Relaxed structures: Ti3Sn

The amount of Pt in Ti3Sn was varied, by putting it in place of one Sn atom in cells of 72, 48 and 24 atoms. In each cell the atoms and the lattice relaxed.

Ti3Sn (P63/mmc), relaxed in HSEsol:
{"group": "P6_3/mmc", "cell": {"a": 5.812, "c": 4.696}, "sites": [["Sn", "2c", "1/3", "2/3", 0.25], ["Ti", "6h", 0.1654, 0.3308, 0.75]]}

Pt substituting for Sn in Ti3Sn (P63/mmc), 5.56% Pt, relaxed in r2SCAN:
{"group": "R3m", "cell": {"a": 17.607, "c": 14.26}, "sites": [["Pt", "3a", 0, 0, 0.6943], ["Sn", "3a", 0, 0, 0.0288], ["Sn", "3a", 0, 0, 0.3607], ["Sn", "9b", 0.1108, 0.2216, 0.8621], ["Sn", "9b", 0.1108, 0.5554, 0.1932], ["Sn", "9b", 0.1111, 0.2222, 0.1947], ["Sn", "18c", 0.0004, 0.3326, 0.6944], ["Ti", "9b", 0.0023, 0.5011, 0.3615], ["Ti", "9b", 0.1084, 0.0542, 0.86], ["Ti", "9b", 0.1086, 0.0543, 0.5287], ["Ti", "9b", 0.113, 0.0565, 0.1949], ["Ti", "9b", 0.1669, 0.3339, 0.0278], ["Ti", "9b", 0.1688, 0.3377, 0.3606], ["Ti", "18c", 0.0007, 0.1636, 0.6943], ["Ti", "18c", 0.1121, 0.3893, 0.8616], ["Ti", "18c", 0.1132, 0.3902, 0.1944], ["Ti", "18c", 0.1136, 0.3907, 0.5272], ["Ti", "18c", 0.1666, 0.4983, 0.0277], ["Ti", "18c", 0.1672, 0.4981, 0.6946]]}

Pt substituting for Sn in Ti3Sn (P63/mmc), 5.56% Pt, relaxed in PBEsol:
{"group": "R3m", "cell": {"a": 17.458, "c": 14.127}, "sites": [["Pt", "3a", 0, 0, 0.6941], ["Sn", "3a", 0, 0, 0.0291], ["Sn", "3a", 0, 0, 0.3604], ["Sn", "9b", 0.1107, 0.5554, 0.1932], ["Sn", "9b", 0.1108, 0.2215, 0.8622], ["Sn", "9b", 0.111, 0.5555, 0.8613], ["Sn", "18c", 0.0003, 0.3325, 0.6944], ["Ti", "9b", 0.0021, 0.501, 0.3616], ["Ti", "9b", 0.1086, 0.0543, 0.86], ["Ti", "9b", 0.1089, 0.0545, 0.5286], ["Ti", "9b", 0.1135, 0.0567, 0.195], ["Ti", "9b", 0.1672, 0.3345, 0.0278], ["Ti", "9b", 0.169, 0.338, 0.3606], ["Ti", "18c", 0.0002, 0.1633, 0.6942], ["Ti", "18c", 0.1126, 0.3894, 0.8616], ["Ti", "18c", 0.1137, 0.3906, 0.1944], ["Ti", "18c", 0.1143, 0.3912, 0.5272], ["Ti", "18c", 0.1669, 0.4982, 0.0277], ["Ti", "18c", 0.1675, 0.4978, 0.6947]]}

Pt substituting for Sn in Ti3Sn (P63/mmc), 5.56% Pt, relaxed in r2SCAN+SOC:
{"group": "R3m", "cell": {"a": 17.606, "c": 14.257}, "sites": [["Pt", "3a", 0, 0, 0.0275], ["Sn", "3a", 0, 0, 0.3621], ["Sn", "3a", 0, 0, 0.6939], ["Sn", "9b", 0.1108, 0.5554, 0.5265], ["Sn", "9b", 0.1108, 0.2216, 0.1955], ["Sn", "9b", 0.1111, 0.5555, 0.1946], ["Sn", "18c", 0.0004, 0.3325, 0.0278], ["Ti", "9b", 0.0025, 0.5012, 0.6949], ["Ti", "9b", 0.1083, 0.0541, 0.1932], ["Ti", "9b", 0.1086, 0.0543, 0.862], ["Ti", "9b", 0.113, 0.0565, 0.5282], ["Ti", "9b", 0.167, 0.3339, 0.3611], ["Ti", "9b", 0.1688, 0.3377, 0.694], ["Ti", "18c", 0.0007, 0.1633, 0.0276], ["Ti", "18c", 0.1122, 0.3893, 0.195], ["Ti", "18c", 0.1131, 0.3901, 0.5278], ["Ti", "18c", 0.1136, 0.3908, 0.8605], ["Ti", "18c", 0.1665, 0.4983, 0.361], ["Ti", "18c", 0.1673, 0.4981, 0.0281]]}

Pt substituting for Sn in Ti3Sn (P63/mmc), 5.56% Pt, relaxed in HSE06:
{"group": "R3m", "cell": {"a": 17.537, "c": 14.235}, "sites": [["Pt", "3a", 0, 0, 0.6945], ["Sn", "3a", 0, 0, 0.0286], ["Sn", "3a", 0, 0, 0.3608], ["Sn", "9b", 0.1107, 0.2213, 0.8621], ["Sn", "9b", 0.111, 0.5555, 0.1931], ["Sn", "9b", 0.1111, 0.2221, 0.1947], ["Sn", "18c", 0.0004, 0.3326, 0.6945], ["Ti", "9b", 0.0002, 0.5001, 0.6945], ["Ti", "9b", 0.0029, 0.5014, 0.3617], ["Ti", "9b", 0.108, 0.054, 0.8597], ["Ti", "9b", 0.108, 0.054, 0.529], ["Ti", "9b", 0.1129, 0.0564, 0.195], ["Ti", "9b", 0.1688, 0.3376, 0.3605], ["Ti", "18c", 0.0013, 0.1642, 0.6941], ["Ti", "18c", 0.1117, 0.3892, 0.8617], ["Ti", "18c", 0.1127, 0.3896, 0.1946], ["Ti", "18c", 0.1131, 0.3902, 0.527], ["Ti", "18c", 0.166, 0.4982, 0.0273], ["Ti", "18c", 0.1669, 0.4982, 0.695]]}

Pt substituting for Sn in Ti3Sn (P63/mmc), 5.56% Pt, relaxed in HSEsol:
{"group": "R3m", "cell": {"a": 17.382, "c": 14.103}, "sites": [["Pt", "3a", 0, 0, 0.0278], ["Sn", "3a", 0, 0, 0.3622], ["Sn", "3a", 0, 0, 0.694], ["Sn", "9b", 0.1107, 0.2214, 0.1954], ["Sn", "9b", 0.111, 0.2221, 0.5279], ["Sn", "9b", 0.1111, 0.5555, 0.5266], ["Sn", "18c", 0.0004, 0.3326, 0.0277], ["Ti", "9b", 0.0028, 0.5014, 0.695], ["Ti", "9b", 0.1079, 0.054, 0.1933], ["Ti", "9b", 0.1081, 0.054, 0.8622], ["Ti", "9b", 0.1131, 0.0565, 0.5285], ["Ti", "9b", 0.1667, 0.3335, 0.361], ["Ti", "9b", 0.1688, 0.3375, 0.6938], ["Ti", "18c", 0.0012, 0.1644, 0.0276], ["Ti", "18c", 0.1115, 0.3891, 0.195], ["Ti", "18c", 0.1127, 0.3896, 0.5278], ["Ti", "18c", 0.113, 0.3902, 0.8604], ["Ti", "18c", 0.166, 0.4983, 0.3608], ["Ti", "18c", 0.1668, 0.4982, 0.0281]]}

Pt substituting for Sn in Ti3Sn (P63/mmc), 8.33% Pt, relaxed in r2SCAN:
{"group": "P-62m", "cell": {"a": 10.154, "c": 9.511}, "sites": [["Pt", "1b", 0, 0, 0.5], ["Sn", "1a", 0, 0, 0], ["Sn", "2c", "1/3", "2/3", 0], ["Sn", "2d", "1/3", "2/3", 0.5], ["Sn", "6i", 0, 0.333, 0.2499], ["Ti", "3f", 0, 0.4994, 0], ["Ti", "3g", 0, 0.502, 0.5], ["Ti", "6i", 0, 0.8367, 0.2524], ["Ti", "6j", 0.1632, 0.8289, 0], ["Ti", "6k", 0.1636, 0.3282, 0.5], ["Ti", "12l", 0.1637, 0.6673, 0.2496]]}

Pt substituting for Sn in Ti3Sn (P63/mmc), 8.33% Pt, relaxed in PBEsol:
{"group": "P-62m", "cell": {"a": 10.065, "c": 9.418}, "sites": [["Pt", "1b", 0, 0, 0.5], ["Sn", "1a", 0, 0, 0], ["Sn", "2c", "1/3", "2/3", 0], ["Sn", "2d", "1/3", "2/3", 0.5], ["Sn", "6i", 0, 0.3331, 0.2499], ["Ti", "3f", 0, 0.4999, 0], ["Ti", "3g", 0, 0.5024, 0.5], ["Ti", "6i", 0, 0.8364, 0.2524], ["Ti", "6j", 0.1624, 0.8284, 0], ["Ti", "6k", 0.164, 0.8354, 0.5], ["Ti", "12l", 0.163, 0.6674, 0.2497]]}

Pt substituting for Sn in Ti3Sn (P63/mmc), 8.33% Pt, relaxed in r2SCAN+SOC:
{"group": "P-62m", "cell": {"a": 10.149, "c": 9.509}, "sites": [["Pt", "1b", 0, 0, 0.5], ["Sn", "1a", 0, 0, 0], ["Sn", "2c", "1/3", "2/3", 0], ["Sn", "2d", "1/3", "2/3", 0.5], ["Sn", "6i", 0, 0.3331, 0.2499], ["Ti", "3f", 0, 0.4996, 0], ["Ti", "3g", 0, 0.5019, 0.5], ["Ti", "6i", 0, 0.8369, 0.2524], ["Ti", "6j", 0.1637, 0.8293, 0], ["Ti", "6k", 0.1635, 0.3279, 0.5], ["Ti", "12l", 0.1638, 0.6674, 0.2496]]}

Pt substituting for Sn in Ti3Sn (P63/mmc), 8.33% Pt, relaxed in HSE06:
{"group": "P-62m", "cell": {"a": 10.109, "c": 9.487}, "sites": [["Pt", "1b", 0, 0, 0.5], ["Sn", "1a", 0, 0, 0], ["Sn", "2c", "1/3", "2/3", 0], ["Sn", "2d", "1/3", "2/3", 0.5], ["Sn", "6i", 0, 0.3327, 0.25], ["Ti", "3f", 0, 0.4988, 0], ["Ti", "3g", 0, 0.5009, 0.5], ["Ti", "6i", 0, 0.8376, 0.2522], ["Ti", "6j", 0.1648, 0.8295, 0], ["Ti", "6k", 0.1629, 0.3287, 0.5], ["Ti", "12l", 0.1643, 0.6668, 0.2494]]}

Pt substituting for Sn in Ti3Sn (P63/mmc), 8.33% Pt, relaxed in HSEsol:
{"group": "P-62m", "cell": {"a": 10.022, "c": 9.408}, "sites": [["Pt", "1b", 0, 0, 0.5], ["Sn", "1a", 0, 0, 0], ["Sn", "2c", "1/3", "2/3", 0], ["Sn", "2d", "1/3", "2/3", 0.5], ["Sn", "6i", 0, 0.3327, 0.25], ["Ti", "3f", 0, 0.4988, 0], ["Ti", "3g", 0, 0.5011, 0.5], ["Ti", "6i", 0, 0.8374, 0.2519], ["Ti", "6j", 0.1649, 0.8297, 0], ["Ti", "6k", 0.1632, 0.3287, 0.5], ["Ti", "12l", 0.1644, 0.6669, 0.2494]]}

Pt substituting for Sn in Ti3Sn (P63/mmc), 16.7% Pt, relaxed in r2SCAN:
{"group": "R32", "cell": {"a": 10.096, "c": 14.304}, "sites": [["Pt", "3b", 0, 0, 0.5], ["Sn", "6c", 0, 0, 0.1652], ["Sn", "9d", 0, 0.3329, 0], ["Ti", "9d", 0, 0.8279, 0], ["Ti", "9e", 0, 0.5021, 0.5], ["Ti", "18f", 0.0007, 0.8366, 0.3341], ["Ti", "18f", 0.006, 0.5023, 0.1667]]}

Pt substituting for Sn in Ti3Sn (P63/mmc), 16.7% Pt, relaxed in PBEsol:
{"group": "R32", "cell": {"a": 10.002, "c": 14.181}, "sites": [["Pt", "3b", 0, 0, 0.5], ["Sn", "6c", 0, 0, 0.1647], ["Sn", "9d", 0, 0.3328, 0], ["Ti", "9d", 0, 0.8264, 0], ["Ti", "9e", 0, 0.5029, 0.5], ["Ti", "18f", 0.0007, 0.8361, 0.334], ["Ti", "18f", 0.0056, 0.5028, 0.1666]]}

Pt substituting for Sn in Ti3Sn (P63/mmc), 16.7% Pt, relaxed in r2SCAN+SOC:
{"group": "R32", "cell": {"a": 10.093, "c": 14.305}, "sites": [["Pt", "3b", 0, 0, 0.5], ["Sn", "6c", 0, 0, 0.1651], ["Sn", "9d", 0, 0.3328, 0], ["Ti", "9d", 0, 0.8278, 0], ["Ti", "9e", 0, 0.502, 0.5], ["Ti", "18f", 0.0008, 0.8367, 0.3341], ["Ti", "18f", 0.0063, 0.5024, 0.1667]]}

Pt substituting for Sn in Ti3Sn (P63/mmc), 16.7% Pt, relaxed in HSE06:
{"group": "R32", "cell": {"a": 10.053, "c": 14.288}, "sites": [["Pt", "3b", 0, 0, 0.5], ["Sn", "6c", 0, 0, 0.1654], ["Sn", "9d", 0, 0.3335, 0], ["Ti", "9d", 0, 0.8296, 0], ["Ti", "9e", 0, 0.4997, 0.5], ["Ti", "18f", 0.0003, 0.8372, 0.3339], ["Ti", "18f", 0.0061, 0.5016, 0.1669]]}

Pt substituting for Sn in Ti3Sn (P63/mmc), 16.7% Pt, relaxed in HSEsol:
{"group": "R32", "cell": {"a": 9.972, "c": 14.152}, "sites": [["Pt", "3b", 0, 0, 0.5], ["Sn", "6c", 0, 0, 0.1653], ["Sn", "9d", 0, 0.3334, 0], ["Ti", "9d", 0, 0.8294, 0], ["Ti", "9e", 0, 0.4997, 0.5], ["Ti", "18f", 0.0004, 0.8373, 0.3339], ["Ti", "18f", 0.0059, 0.5017, 0.1669]]}
